Relaxed structures: HfVNb2N4

Biaxial strain was applied to HfVNb2N4 in the (100) plane. Positive strain is tensile. Indices refer to the conventional cell of the ordered crystal (P2/m). The atoms and the rest of the lattice relaxed, so that the only stress is the imposed one.

HfVNb2N4 (P2/m), unstable to distortion according to a learned potential, relaxed in r2SCAN (VASP):
{"group": "P2/m", "cell": {"a": 5.331, "b": 3.105, "c": 5.44, "beta": 109.51}, "sites": [["Hf", "1c", 0, 0, 0.5], ["N", "2m", 0.2615, 0, 0.2653], ["N", "2n", 0.2509, 0.5, 0.7376], ["Nb", "1b", 0, 0.5, 0], ["Nb", "1d", 0.5, 0, 0], ["V", "1h", 0.5, 0.5, 0.5]]}

HfVNb2N4 (P2/m), unstable to distortion according to a learned potential, relaxed in PBE (CP2K):
{"group": "P2/m", "cell": {"a": 5.317, "b": 3.101, "c": 5.418, "beta": 109.54}, "sites": [["Hf", "1c", 0, 0, 0.5], ["N", "2m", 0.2596, 0, 0.2615], ["N", "2n", 0.2517, 0.5, 0.741], ["Nb", "1b", 0, 0.5, 0], ["Nb", "1d", 0.5, 0, 0], ["V", "1h", 0.5, 0.5, 0.5]]}

HfVNb2N4 (P2/m), -1.6% biaxial strain in the (100) plane, relaxed in LDA (VASP):
{"group": "P2/m", "cell": {"a": 5.24, "b": 3.009, "c": 5.327, "beta": 108.83}, "sites": [["Hf", "1d", 0.5, 0, 0], ["N", "2m", 0.262, 0, 0.2638], ["N", "2n", 0.2563, 0.5, 0.7439], ["Nb", "1b", 0, 0.5, 0], ["Nb", "1c", 0, 0, 0.5], ["V", "1h", 0.5, 0.5, 0.5]]}

HfVNb2N4 (P2/m), -1.6% biaxial strain in the (100) plane, relaxed in r2SCAN (VASP):
{"group": "P2/m", "cell": {"a": 5.353, "b": 3.055, "c": 5.405, "beta": 108.81}, "sites": [["Hf", "1d", 0.5, 0, 0], ["N", "2m", 0.2658, 0, 0.2633], ["N", "2n", 0.2617, 0.5, 0.7488], ["Nb", "1b", 0, 0.5, 0], ["Nb", "1c", 0, 0, 0.5], ["V", "1h", 0.5, 0.5, 0.5]]}

HfVNb2N4 (P2/m), -1.6% biaxial strain in the (100) plane, relaxed in PBE (CP2K):
{"group": "P2/m", "cell": {"a": 5.331, "b": 3.051, "c": 5.389, "beta": 108.89}, "sites": [["Hf", "1d", 0.5, 0, 0], ["N", "2m", 0.262, 0, 0.2612], ["N", "2n", 0.2585, 0.5, 0.7478], ["Nb", "1b", 0, 0.5, 0], ["Nb", "1c", 0, 0, 0.5], ["V", "1h", 0.5, 0.5, 0.5]]}

HfVNb2N4 (P2/m), -0.8% biaxial strain in the (100) plane, relaxed in LDA (VASP):
{"group": "P2/m", "cell": {"a": 5.282, "b": 3.034, "c": 5.29, "beta": 109.18}, "sites": [["Hf", "1d", 0.5, 0, 0], ["N", "2m", 0.2618, 0, 0.2631], ["N", "2n", 0.2564, 0.5, 0.7442], ["Nb", "1b", 0, 0.5, 0], ["Nb", "1c", 0, 0, 0.5], ["V", "1h", 0.5, 0.5, 0.5]]}

HfVNb2N4 (P2/m), -0.8% biaxial strain in the (100) plane, relaxed in r2SCAN (VASP):
{"group": "P2/m", "cell": {"a": 5.368, "b": 3.08, "c": 5.396, "beta": 109.18}, "sites": [["Hf", "1c", 0, 0, 0.5], ["N", "2m", 0.2624, 0, 0.2655], ["N", "2n", 0.251, 0.5, 0.738], ["Nb", "1b", 0, 0.5, 0], ["Nb", "1d", 0.5, 0, 0], ["V", "1h", 0.5, 0.5, 0.5]]}

HfVNb2N4 (P2/m), -0.8% biaxial strain in the (100) plane, relaxed in PBE (CP2K):
{"group": "P2/m", "cell": {"a": 5.353, "b": 3.076, "c": 5.375, "beta": 109.22}, "sites": [["Hf", "1c", 0, 0, 0.5], ["N", "2m", 0.2604, 0, 0.2618], ["N", "2n", 0.2519, 0.5, 0.7412], ["Nb", "1b", 0, 0.5, 0], ["Nb", "1d", 0.5, 0, 0], ["V", "1h", 0.5, 0.5, 0.5]]}

HfVNb2N4 (P2/m), +0.8% biaxial strain in the (100) plane, relaxed in LDA (VASP):
{"group": "P2/m", "cell": {"a": 5.22, "b": 3.082, "c": 5.368, "beta": 109.83}, "sites": [["Hf", "1c", 0, 0, 0.5], ["N", "2m", 0.2616, 0, 0.2612], ["N", "2n", 0.2552, 0.5, 0.7432], ["Nb", "1b", 0, 0.5, 0], ["Nb", "1d", 0.5, 0, 0], ["V", "1h", 0.5, 0.5, 0.5]]}

HfVNb2N4 (P2/m), +0.8% biaxial strain in the (100) plane, relaxed in r2SCAN (VASP):
{"group": "P2/m", "cell": {"a": 5.298, "b": 3.129, "c": 5.483, "beta": 109.79}, "sites": [["Hf", "1c", 0, 0, 0.5], ["N", "2m", 0.2605, 0, 0.265], ["N", "2n", 0.2509, 0.5, 0.7373], ["Nb", "1b", 0, 0.5, 0], ["Nb", "1d", 0.5, 0, 0], ["V", "1h", 0.5, 0.5, 0.5]]}

HfVNb2N4 (P2/m), +0.8% biaxial strain in the (100) plane, relaxed in PBE (CP2K):
{"group": "P2/m", "cell": {"a": 5.284, "b": 3.125, "c": 5.462, "beta": 109.84}, "sites": [["Hf", "1c", 0, 0, 0.5], ["N", "2m", 0.2588, 0, 0.2612], ["N", "2n", 0.2515, 0.5, 0.7409], ["Nb", "1b", 0, 0.5, 0], ["Nb", "1d", 0.5, 0, 0], ["V", "1h", 0.5, 0.5, 0.5]]}

HfVNb2N4 (P2/m), +1.6% biaxial strain in the (100) plane, relaxed in LDA (VASP):
{"group": "P2/m", "cell": {"a": 5.187, "b": 3.107, "c": 5.41, "beta": 110.12}, "sites": [["Hf", "1c", 0, 0, 0.5], ["N", "2m", 0.2608, 0, 0.2608], ["N", "2n", 0.2549, 0.5, 0.7431], ["Nb", "1b", 0, 0.5, 0], ["Nb", "1d", 0.5, 0, 0], ["V", "1h", 0.5, 0.5, 0.5]]}

HfVNb2N4 (P2/m), +1.6% biaxial strain in the (100) plane, relaxed in r2SCAN (VASP):
{"group": "P2/m", "cell": {"a": 5.266, "b": 3.154, "c": 5.527, "beta": 110.06}, "sites": [["Hf", "1c", 0, 0, 0.5], ["N", "2m", 0.2597, 0, 0.2648], ["N", "2n", 0.2509, 0.5, 0.737], ["Nb", "1b", 0, 0.5, 0], ["Nb", "1d", 0.5, 0, 0], ["V", "1h", 0.5, 0.5, 0.5]]}

HfVNb2N4 (P2/m), +1.6% biaxial strain in the (100) plane, relaxed in PBE (CP2K):
{"group": "P2/m", "cell": {"a": 5.253, "b": 3.15, "c": 5.505, "beta": 110.12}, "sites": [["Hf", "1c", 0, 0, 0.5], ["N", "2m", 0.2581, 0, 0.2609], ["N", "2n", 0.2513, 0.5, 0.7407], ["Nb", "1b", 0, 0.5, 0], ["Nb", "1d", 0.5, 0, 0], ["V", "1h", 0.5, 0.5, 0.5]]}

HfVNb2N4 (P2/m), +1.6% biaxial strain in the (100) plane, other dimensions held, relaxed in LDA (VASP):
{"group": "P2/m", "cell": {"a": 5.263, "b": 3.107, "c": 5.41, "beta": 109.81}, "sites": [["Hf", "1c", 0, 0, 0.5], ["N", "2m", 0.2607, 0, 0.2606], ["N", "2n", 0.2545, 0.5, 0.7433], ["Nb", "1b", 0, 0.5, 0], ["Nb", "1d", 0.5, 0, 0], ["V", "1h", 0.5, 0.5, 0.5]]}

HfVNb2N4 (P2/m), +1.6% biaxial strain in the (100) plane, other dimensions held, relaxed in r2SCAN (VASP):
{"group": "P2/m", "cell": {"a": 5.341, "b": 3.154, "c": 5.527, "beta": 109.79}, "sites": [["Hf", "1c", 0, 0, 0.5], ["N", "2m", 0.2595, 0, 0.2645], ["N", "2n", 0.2502, 0.5, 0.7372], ["Nb", "1b", 0, 0.5, 0], ["Nb", "1d", 0.5, 0, 0], ["V", "1h", 0.5, 0.5, 0.5]]}

HfVNb2N4 (P2/m), +1.6% biaxial strain in the (100) plane, other dimensions held, relaxed in PBE (CP2K):
{"group": "P2/m", "cell": {"a": 5.327, "b": 3.15, "c": 5.505, "beta": 109.83}, "sites": [["Hf", "1c", 0, 0, 0.5], ["N", "2m", 0.2578, 0, 0.2605], ["N", "2n", 0.2507, 0.5, 0.7409], ["Nb", "1b", 0, 0.5, 0], ["Nb", "1d", 0.5, 0, 0], ["V", "1h", 0.5, 0.5, 0.5]]}
